Relaxed structures: Ga4TeSeS2

A uniaxial stress strained a sheet of Ga4TeSeS2 along a shortest lattice vector. Positive strain is tensile. The atoms and the rest of the lattice relaxed, so that the only stress is the imposed one.

A sheet of Ga4TeSeS2, -1.5% uniaxial strain along a shortest lattice vector, relaxed in PBEsol (GPAW):
8
Lattice="0 -6.4812 0 3.6979 0 0 0 0 17.9717" pbc="T T F"
Te 0 -4.291 6.367
S 1.849 -1.042 6.749
Ga 1.849 -5.435 7.802
Ga 0 -2.08 7.787
Ga 1.849 -5.397 10.24
Ga 0 -2.094 10.233
S 1.849 -1.04 11.285
Se 0 -4.275 11.424

A sheet of Ga4TeSeS2, -0.75% uniaxial strain along a shortest lattice vector, relaxed in PBEsol (GPAW):
8
Lattice="0 -6.4695 0 3.7261 0 0 0 0 17.9717" pbc="T T F"
Te 0 -4.286 6.372
S 1.863 -1.043 6.755
Ga 1.863 -5.421 7.801
Ga 0 -2.072 7.788
Ga 1.863 -5.385 10.239
Ga 0 -2.087 10.234
S 1.863 -1.041 11.28
Se 0 -4.271 11.419

A sheet of Ga4TeSeS2, +0.75% uniaxial strain along a shortest lattice vector, relaxed in PBEsol (GPAW):
8
Lattice="0 -6.4456 0 3.7824 0 0 0 0 17.9717" pbc="T T F"
Te 0 -4.275 6.381
S 1.891 -1.046 6.766
Ga 1.891 -5.393 7.799
Ga 0 -2.056 7.79
Ga 1.891 -5.361 10.238
Ga 0 -2.074 10.236
S 1.891 -1.044 11.27
Se 0 -4.263 11.408

A sheet of Ga4TeSeS2, +1.5% uniaxial strain along a shortest lattice vector, relaxed in PBEsol (GPAW):
8
Lattice="0 -6.4335 0 3.8106 0 0 0 0 17.9717" pbc="T T F"
Te 0 -4.27 6.386
S 1.905 -1.048 6.772
Ga 1.905 -5.379 7.797
Ga 0 -2.048 7.79
Ga 1.905 -5.349 10.237
Ga 0 -2.068 10.237
S 1.905 -1.045 11.265
Se 0 -4.258 11.403

A sheet of Ga4TeSeS2, +1.5% uniaxial strain along a shortest lattice vector, other dimensions held, relaxed in PBEsol (GPAW):
8
Lattice="0 -6.4581 0 3.8106 0 0 0 0 17.9717" pbc="T T F"
Te 0 -4.284 6.392
S 1.905 -1.051 6.773
Ga 1.905 -5.404 7.798
Ga 0 -2.055 7.79
Ga 1.905 -5.372 10.237
Ga 0 -2.075 10.237
S 1.905 -1.048 11.263
Se 0 -4.273 11.398
